NbVB2 (P-1)

This crystal was derived from NbB (Cmcm) by replacing 50% of the Nb by V in an ordered pattern, then rearranging the V and Nb atoms into a pattern of space group P-1.

Method
The geometry is from r2SCAN (VASP, 520 eV cutoff) under symmetry constraints. Values from the machine-learned potential PET-OMat-S follow a separate relaxation.

Computing times, on virtual CPUs of a shared Intel Xeon server
Method | k-points | One run
r2SCAN (VASP) | 7×7×6 | not given
r2SCAN (GPAW) | 7×7×6 | 12 min on 8 CPUs
MS-PBEl (VASP) | 7×7×6 | not given
PET-OMat-S | n/a | under 1 s on 1 CPU
One run is the wall time to compute the 16-atom cell from scratch, at fixed geometry with those k-points, plus any analysis of its bands, orbitals and charges, which differs between methods.

The density of states is a broadened average over interpolated bands, and can be 20% or more from the value at the Fermi level itself. The k-mesh alone can make changes of about 3% in the density of states, so its trend here is hardly resolved.

Properties
Method | Formation energy (eV/atom) | Volume per atom (Å³) | Bulk modulus (GPa) | Density of states within 0.4 eV of E_F (states/eV per atom)
r2SCAN | −0.816 | 10.28 | n/a | 0.29
PET-OMat-S | −0.732 | 10.45 | 256 | n/a

It has no band gap in r2SCAN, and the states at the Fermi level are mainly V d and Nb d.

Stability
At 0 K, PET-OMat-S finds no imaginary vibration in a supercell of 64 atoms. In r2SCAN another ordering, of space group Amm2, lies 18 meV/atom lower.

Structure
The crystal is triclinic (P-1). Its primitive cell in POSCAR format:
NbVB2
1.0
1.5923 -4.2007 -3.0624
-1.5951 4.2097 -3.0762
4.7789 4.2039 -0.004
B V Nb
8 4 4
Direct
0.8057 0.9631 0.7184
0.0455 0.7059 0.2249
0.285 0.4559 0.7242
0.5376 0.2108 0.2186
0.4386 0.7927 0.7854
0.7067 0.545 0.2852
0.9593 0.2999 0.7796
0.1988 0.0499 0.279
0.0142 0.7375 0.5732
0.2634 0.4841 0.0747
0.2301 0.0182 0.9307
0.9808 0.2717 0.4292
0.5077 0.2343 0.5765
0.7617 0.9898 0.0752
0.4826 0.766 0.4286
0.7366 0.5215 0.9273